Relaxed structures: CoNiCu2

The amount of Zn in CoNiCu2 was varied, by putting it in place of one Cu atom (next to 6 Cu and 6 Ni) in cells of 32 and 8 atoms. In each cell the atoms and the lattice relaxed.

CoNiCu2 (P-6m2), spin-polarized, relaxed in r2SCAN+rVV10:
{"group": "P-6m2", "cell": {"a": 2.466, "c": 16.626}, "sites": [["Co", "2i", "2/3", "1/3", 0.127], ["Cu", "1a", 0, 0, 0], ["Cu", "1b", 0, 0, 0.5], ["Cu", "2g", 0, 0, 0.2535], ["Ni", "2i", "2/3", "1/3", 0.3768]]}

Zn substituting for Cu (next to 6 Cu and 6 Ni) in CoNiCu2 (P-6m2), 6.25% Zn, spin-polarized, relaxed in r2SCAN:
{"group": "P-6m2", "cell": {"a": 4.958, "c": 16.716}, "sites": [["Co", "2h", "1/3", "2/3", 0.127], ["Co", "6n", 0.3334, 0.1667, 0.1272], ["Cu", "1a", 0, 0, 0], ["Cu", "2g", 0, 0, 0.2535], ["Cu", "3j", 0.5, 0.0001, 0], ["Cu", "3k", 0.0001, 0.5, 0.5], ["Cu", "6n", 0.0002, 0.5001, 0.2535], ["Ni", "2h", "1/3", "2/3", 0.3767], ["Ni", "6n", 0.3343, 0.1672, 0.3766], ["Zn", "1b", 0, 0, 0.5]]}

Zn substituting for Cu (next to 6 Cu and 6 Ni) in CoNiCu2 (P-6m2), 6.25% Zn, spin-polarized, relaxed in PBEsol:
{"group": "P-6m2", "cell": {"a": 4.936, "c": 16.505}, "sites": [["Co", "2h", "1/3", "2/3", 0.1256], ["Co", "6n", 0.3332, 0.1666, 0.1258], ["Cu", "1a", 0, 0, 0], ["Cu", "2g", 0, 0, 0.2515], ["Cu", "3j", 0.5, 0.0001, 0], ["Cu", "3k", 0.0001, 0.5, 0.5], ["Cu", "6n", 0.0001, 0.5001, 0.2514], ["Ni", "2h", "1/3", "2/3", 0.3756], ["Ni", "6n", 0.3343, 0.1671, 0.3756], ["Zn", "1b", 0, 0, 0.5]]}

Zn substituting for Cu (next to 6 Cu and 6 Ni) in CoNiCu2 (P-6m2), 6.25% Zn, spin-polarized, relaxed in r2SCAN+rVV10:
{"group": "P-6m2", "cell": {"a": 4.94, "c": 16.64}, "sites": [["Co", "2h", "1/3", "2/3", 0.1269], ["Co", "6n", 0.3334, 0.1667, 0.1271], ["Cu", "1a", 0, 0, 0], ["Cu", "2g", 0, 0, 0.2534], ["Cu", "3j", 0.5, 0.0001, 0], ["Cu", "3k", 0.0001, 0.5, 0.5], ["Cu", "6n", 0.0002, 0.5001, 0.2534], ["Ni", "2h", "1/3", "2/3", 0.3766], ["Ni", "6n", 0.3343, 0.1672, 0.3766], ["Zn", "1b", 0, 0, 0.5]]}

Zn substituting for Cu (next to 6 Cu and 6 Ni) in CoNiCu2 (P-6m2), 25% Zn, spin-polarized, relaxed in r2SCAN:
8
Lattice="2.5034 0 0 -1.2517 2.168 0 0 0 16.6095" pbc="T T T"
Cu 0 0 0
Co 1.252 0.723 2.11
Cu 0 0 4.207
Ni 1.252 0.723 6.259
Zn 0 0 8.305
Ni 1.252 0.723 10.35
Cu 0 0 12.403
Co 1.252 0.723 14.5

Zn substituting for Cu (next to 6 Cu and 6 Ni) in CoNiCu2 (P-6m2), 25% Zn, spin-polarized, relaxed in PBEsol:
8
Lattice="2.4893 0 0 -1.2447 2.1558 0 0 0 16.4213" pbc="T T T"
Cu 0 0 0
Co 1.245 0.719 2.064
Cu 0 0 4.123
Ni 1.245 0.719 6.17
Zn 0 0 8.211
Ni 1.245 0.719 10.251
Cu 0 0 12.298
Co 1.245 0.719 14.357

Zn substituting for Cu (next to 6 Cu and 6 Ni) in CoNiCu2 (P-6m2), 25% Zn, spin-polarized, relaxed in r2SCAN+rVV10:
8
Lattice="2.4937 0 0 -1.2468 2.1596 0 0 0 16.5394" pbc="T T T"
Cu 0 0 0
Co 1.247 0.72 2.1
Cu 0 0 4.188
Ni 1.247 0.72 6.231
Zn 0 0 8.27
Ni 1.247 0.72 10.308
Cu 0 0 12.352
Co 1.247 0.72 14.44

Zn substituting for Cu (next to 6 Cu and 6 Ni) in CoNiCu2 (P-6m2), 25% Zn, spin-polarized, relaxed in HSE06:
8
Lattice="2.5247 0 0 -1.2624 2.1865 0 0 0 17.0091" pbc="T T T"
Cu 0 0 0
Co 1.262 0.729 2.176
Cu 0 0 4.327
Ni 1.262 0.729 6.427
Zn 0 0 8.505
Ni 1.262 0.729 10.582
Cu 0 0 12.682
Co 1.262 0.729 14.833
